Relaxed structures: YAgAl

Films of YAgAl with (10-10) faces were cut to different thicknesses. Each has the bulk's composition, and bare surfaces. Indices refer to the conventional cell of the ordered crystal (P-62m). The in-plane lattice was held at the bulk's, and all atoms relaxed.

YAgAl (P-62m), relaxed in r2SCAN:
{"group": "P-62m", "cell": {"a": 7.224, "c": 4.231}, "sites": [["Ag", "1a", 0, 0, 0], ["Ag", "2d", "1/3", "2/3", 0.5], ["Al", "3g", 0, 0.2352, 0.5], ["Y", "3f", 0, 0.5843, 0]]}

The (10-10) surface of YAgAl (P-62m), 6.2 Å film, relaxed in r2SCAN:
9
Lattice="7.2271 0 0 0 4.2281 0 0 0 18.1669" pbc="T T F"
Y 5.039 0 6.644
Ag 0.078 2.114 7.05
Al 2.763 2.114 7.609
Y 0.662 0 9.083
Ag 3.581 0 9.083
Al 5.292 2.114 9.083
Al 2.763 2.114 10.558
Ag 0.078 2.114 11.117
Y 5.039 0 11.523

The (10-10) surface of YAgAl (P-62m), 6.2 Å film, relaxed in PBEsol:
9
Lattice="7.1654 0 0 0 4.1816 0 0 0 18.1669" pbc="T T F"
Y 5.007 0 6.656
Ag 0.068 2.091 7.069
Al 2.725 2.091 7.6
Y 0.653 0 9.083
Ag 3.56 0 9.083
Al 5.265 2.091 9.083
Al 2.725 2.091 10.567
Ag 0.068 2.091 11.098
Y 5.007 0 11.511

The (10-10) surface of YAgAl (P-62m), 12.4 Å film, relaxed in r2SCAN:
18
Lattice="7.2271 0 0 0 4.2281 0 0 0 24.3722" pbc="T T F"
Y 4.973 0 6.636
Ag 0.065 2.114 6.927
Al 2.807 2.114 7.665
Y 0.646 0 8.97
Al 5.314 2.114 9.059
Ag 3.597 0 9.197
Al 2.743 2.114 10.57
Ag 0.007 2.114 11.074
Y 5.144 0 11.684
Y 1.53 0 12.688
Ag 3.621 2.114 13.298
Al 6.356 2.114 13.802
Ag 7.211 0 15.175
Al 1.7 2.114 15.313
Y 4.259 0 15.402
Al 6.42 2.114 16.707
Ag 3.678 2.114 17.445
Y 1.359 0 17.736

The (10-10) surface of YAgAl (P-62m), 12.4 Å film, relaxed in PBEsol:
18
Lattice="7.1654 0 0 0 4.1816 0 0 0 24.3722" pbc="T T F"
Y 4.952 0 6.676
Ag 0.06 2.091 6.987
Al 2.763 2.091 7.67
Y 0.638 0 9.006
Al 5.29 2.091 9.08
Ag 3.57 0 9.207
Al 2.708 2.091 10.597
Ag 0.004 2.091 11.094
Y 5.093 0 11.683
Y 1.51 0 12.69
Ag 3.587 2.091 13.278
Al 6.291 2.091 13.775
Ag 7.152 0 15.165
Al 1.707 2.091 15.293
Y 4.221 0 15.366
Al 6.346 2.091 16.703
Ag 3.643 2.091 17.385
Y 1.37 0 17.696

The (10-10) surface of YAgAl (P-62m), 18.6 Å film, relaxed in r2SCAN:
27
Lattice="7.2271 0 0 0 4.2281 0 0 0 30.5775" pbc="T T F"
Y 4.971 0 6.611
Ag 0.066 2.114 6.906
Al 2.806 2.114 7.631
Y 0.636 0 8.947
Al 5.312 2.114 9.039
Ag 3.595 0 9.173
Al 2.737 2.114 10.541
Ag 0.01 2.114 11.07
Y 5.156 0 11.663
Y 1.497 0 12.694
Ag 3.619 2.114 13.226
Al 6.382 2.114 13.813
Y 4.227 0 15.289
Ag 7.223 0 15.289
Al 1.699 2.114 15.289
Al 6.382 2.114 16.765
Ag 3.619 2.114 17.351
Y 1.497 0 17.883
Y 5.156 0 18.915
Ag 0.01 2.114 19.508
Al 2.737 2.114 20.036
Ag 3.595 0 21.405
Al 5.312 2.114 21.539
Y 0.636 0 21.631
Al 2.806 2.114 22.947
Ag 0.066 2.114 23.671
Y 4.971 0 23.966

The (10-10) surface of YAgAl (P-62m), 18.6 Å film, relaxed in PBEsol:
27
Lattice="7.1654 0 0 0 4.1816 0 0 0 30.5775" pbc="T T F"
Y 4.95 0 6.68
Ag 0.059 2.091 6.995
Al 2.762 2.091 7.669
Y 0.63 0 9.01
Al 5.289 2.091 9.089
Ag 3.57 0 9.214
Al 2.703 2.091 10.597
Ag 0.007 2.091 11.115
Y 5.108 0 11.693
Y 1.484 0 12.718
Ag 3.589 2.091 13.243
Al 6.317 2.091 13.807
Y 4.187 0 15.289
Ag 7.159 0 15.289
Al 1.704 2.091 15.289
Al 6.317 2.091 16.771
Ag 3.589 2.091 17.334
Y 1.484 0 17.86
Y 5.108 0 18.884
Ag 0.007 2.091 19.462
Al 2.703 2.091 19.981
Ag 3.57 0 21.363
Al 5.289 2.091 21.488
Y 0.63 0 21.567
Al 2.762 2.091 22.909
Ag 0.059 2.091 23.582
Y 4.95 0 23.898
